Crystal record: TiGaAs (P4/nmm)

This crystal was built from TaGaAs (P4/nmm) by replacing Ta by Ti.

Structure relaxed by r2SCAN in our DFT code. Relaxed separately: PBEsol (our DFT code).

Computing times, on virtual CPUs of a shared AMD EPYC server
Method | k-points | One run
r2SCAN (our DFT code) | 10×10×5 | 33 s on 1 CPU
PBEsol (our DFT code) | 10×10×5 | 31 s on 1 CPU
mBEEF (VASP) | 10×10×5 | not given
r2SCAN+SOC (our DFT code) | 10×10×5 | 82 s on 1 CPU
HSE06 (our DFT code) | 8×8×4 | 54 s on 4 CPUs
HSE12s (our DFT code) | 8×8×4 | 1.8 min on 4 CPUs
PBEsol+DMFT (w2dynamics) | 12×12×6 | not given
One run is the wall time to compute the 6-atom cell from scratch, at fixed geometry with those k-points, plus any analysis of its bands, orbitals and charges, which differs between methods. DMFT's k-points and times are for primitive cells, which can have fewer atoms, and one run covers its bands and all the iterations of its loop.

The plasma energy is the unscreened one, from the bands' slopes on the Fermi surface, which was sampled on a fine grid of its own, and not on the k-mesh. It is not the plasmon's energy, which is shifted by transitions between bands. Among metals that have been measured, Drude fits to optical data mostly come within 10% of such values for simple and noble metals. They are up to about 40% lower for transition metals and their compounds, and lower still for strongly correlated ones. The mean over directions is a root mean square. The resistivity is only the part that phonons cause in a perfect, ordered crystal, by the Boltzmann equation with harmonic phonons and no thermal expansion. In tests, half of 74 compounds measured 1.1 to 2 times r2SCAN's value, or 1.2 to 2.1 times PBEsol's, in part from their defects. A quarter measured more, carbides often several times as much, and a few about a third less than was computed. With a mean free path under about 3 nm a real metal's resistivity begins to saturate. That is left out, and may be why PBEsol puts titanium's and vanadium's about 25% high. Vanadium's is 60% high in r2SCAN, which makes its coupling too strong. The mean over directions is the inverse of the mean conductivity, and is near a polycrystal's value.

Property | Method and value
Formation energy (eV/atom) | r2SCAN gives −0.562, PBEsol gives −0.560
Volume per atom (Å³) | r2SCAN gives 16.76, PBEsol gives 16.31
Resistivity from phonons at 300 K (mean over directions), in μΩ cm | r2SCAN gives 44.5, PBEsol gives 36.0
Drude plasma energy (mean over directions), in eV | r2SCAN gives 5.13, PBEsol gives 5.15

It has no band gap in r2SCAN, and the states at the Fermi level are mainly Ti d. It has none in HSE06 or HSE12s either. Dynamical mean-field theory (PBEsol+DMFT in w2dynamics; U = 3.7 eV and J = 0.57 eV on Ti d; a static U of 2 eV on As p) describes the paramagnet at 600 K. Such results depend on U and J, and some true Mott insulators stay metals. The paramagnet is a Fermi liquid. It has a mass enhancement of 1.2 and no large unscreened d moment.

At 0 K, r2SCAN finds no imaginary vibration in a supercell of 192 atoms.

The crystal is tetragonal (P4/nmm). Its primitive cell in extended XYZ format, in Å:
6
Lattice="3.6118 0 0 0 3.6118 0 0 0 7.7099" pbc="T T T"
Ga 0 0 0
Ga 1.806 1.806 0
As 1.806 0 4.969
As 0 1.806 2.741
Ti 1.806 0 2.199
Ti 0 1.806 5.511